Relaxed structures: Sr2RuSnO6

In Sr2RuSnO6, every Sn atom was replaced by Ti, Ge or Pb. Each began in the structure of Sr2RuSnO6, and the atoms and the lattice relaxed within its symmetry.

Sr2RuTiO6 (I4/m), spin-polarized, relaxed in PBEsol (VASP):
{"group": "I4/m", "cell": {"a": 5.505, "c": 7.819}, "sites": [["O", "4e", 0, 0, 0.2511], ["O", "8h", 0.2278, 0.2699, 0.5], ["Ru", "2a", 0, 0, 0], ["Sr", "4d", 0, 0.5, 0.25], ["Ti", "2b", 0, 0, 0.5]]}

Sr2RuGeO6 (I4/m), spin-polarized, relaxed in PBE (our DFT code):
{"group": "I4/m", "cell": {"a": 5.498, "c": 7.954}, "sites": [["Ge", "2b", 0, 0, 0.5], ["O", "4e", 0, 0, 0.2516], ["O", "8h", 0.198, 0.2861, 0.5], ["Ru", "2a", 0, 0, 0], ["Sr", "4d", 0, 0.5, 0.25]]}

Sr2RuGeO6 (I4/m), held on the lattice of Sr2RuSnO6, spin-polarized, relaxed in PBEsol (VASP):
{"group": "I4/m", "cell": {"a": 5.587, "c": 8.119}, "sites": [["Ge", "2b", 0, 0, 0.5], ["O", "4e", 0, 0, 0.2463], ["O", "8h", 0.196, 0.2863, 0.5], ["Ru", "2a", 0, 0, 0], ["Sr", "4d", 0, 0.5, 0.25]]}

Sr2RuGeO6 (I4/m), held on the lattice of Sr2RuSnO6, spin-polarized, relaxed in PBE (our DFT code):
{"group": "I4/m", "cell": {"a": 5.671, "c": 8.181}, "sites": [["Ge", "2b", 0, 0, 0.5], ["O", "4e", 0, 0, 0.2418], ["O", "8h", 0.1902, 0.287, 0.5], ["Ru", "2a", 0, 0, 0], ["Sr", "4d", 0, 0.5, 0.25]]}
